Relaxed structures: Sr3AlO

In Sr3AlO, one O atom in 8 was replaced by N or Cl. All runs used one cell of 40 atoms, in which the atoms and the lattice relaxed.

Sr3AlO (Pm-3m), relaxed in r2SCAN (VASP):
{"group": "Pm-3m", "cell": {"a": 5.176}, "sites": [["Al", "1a", 0, 0, 0], ["O", "1b", 0.5, 0.5, 0.5], ["Sr", "3c", 0, 0.5, 0.5]]}

N substituting for O in Sr3AlO (Pm-3m), 1 in 8, relaxed in r2SCAN (VASP):
{"group": "Pm-3m", "cell": {"a": 10.375}, "sites": [["Al", "8g", 0.2521, 0.2521, 0.2521], ["N", "1a", 0, 0, 0], ["O", "1b", 0.5, 0.5, 0.5], ["O", "3c", 0, 0.5, 0.5], ["O", "3d", 0, 0, 0.5], ["Sr", "6e", 0, 0, 0.2466], ["Sr", "6f", 0.2497, 0.5, 0.5], ["Sr", "12h", 0, 0.2491, 0.5]]}

N substituting for O in Sr3AlO (Pm-3m), 1 in 8, relaxed in PBEsol (VASP):
{"group": "Pm-3m", "cell": {"a": 10.26}, "sites": [["Al", "8g", 0.252, 0.252, 0.252], ["N", "1a", 0, 0, 0], ["O", "1b", 0.5, 0.5, 0.5], ["O", "3c", 0, 0.5, 0.5], ["O", "3d", 0, 0, 0.5], ["Sr", "6e", 0, 0, 0.2468], ["Sr", "6f", 0.2498, 0.5, 0.5], ["Sr", "12h", 0, 0.2492, 0.5]]}

Cl substituting for O in Sr3AlO (Pm-3m), 1 in 8, relaxed in r2SCAN (VASP):
{"group": "Pm-3m", "cell": {"a": 10.48}, "sites": [["Al", "8g", 0.2495, 0.2495, 0.2495], ["Cl", "1a", 0, 0, 0], ["O", "1b", 0.5, 0.5, 0.5], ["O", "3c", 0, 0.5, 0.5], ["O", "3d", 0, 0, 0.5], ["Sr", "6e", 0, 0, 0.2716], ["Sr", "6f", 0.2516, 0.5, 0.5], ["Sr", "12h", 0, 0.2547, 0.5]]}

Cl substituting for O in Sr3AlO (Pm-3m), 1 in 8, relaxed in PBEsol (VASP):
{"group": "Pm-3m", "cell": {"a": 10.367}, "sites": [["Al", "8g", 0.2493, 0.2493, 0.2493], ["Cl", "1a", 0, 0, 0], ["O", "1b", 0.5, 0.5, 0.5], ["O", "3c", 0, 0.5, 0.5], ["O", "3d", 0, 0, 0.5], ["Sr", "6e", 0, 0, 0.2711], ["Sr", "6f", 0.2516, 0.5, 0.5], ["Sr", "12h", 0, 0.2546, 0.5]]}
